Relaxed structures: La3CuAl3Si2

In La3CuAl3Si2, a fraction x of the Cu atoms was replaced by Au. Every composition used one cell of 18 atoms with 2 of these sites, and the atoms and the lattice relaxed.

La3CuAl3Si2 (P-62m), relaxed in PBEsol (GPAW):
{"group": "P-62m", "cell": {"a": 7.147, "c": 4.356}, "sites": [["Al", "3g", 0, 0.2306, 0.5], ["Cu", "1a", 0, 0, 0], ["La", "3f", 0, 0.593, 0], ["Si", "2d", "1/3", "2/3", 0.5]]}

La6CuAuAl6Si4 (P-62m), relaxed in PBEsol (GPAW):
{"group": "P-62m", "cell": {"a": 7.178, "c": 8.759}, "sites": [["Al", "6i", 0, 0.2318, 0.255], ["Au", "1a", 0, 0, 0], ["Cu", "1b", 0, 0, 0.5], ["La", "3f", 0, 0.5824, 0], ["La", "3g", 0, 0.5921, 0.5], ["Si", "4h", "1/3", "2/3", 0.2509]]}

La3AuAl3Si2 (P-62m), relaxed in PBEsol (GPAW):
{"group": "P-62m", "cell": {"a": 7.208, "c": 4.401}, "sites": [["Al", "3g", 0, 0.2338, 0.5], ["Au", "1a", 0, 0, 0], ["La", "3f", 0, 0.5815, 0], ["Si", "2d", "1/3", "2/3", 0.5]]}
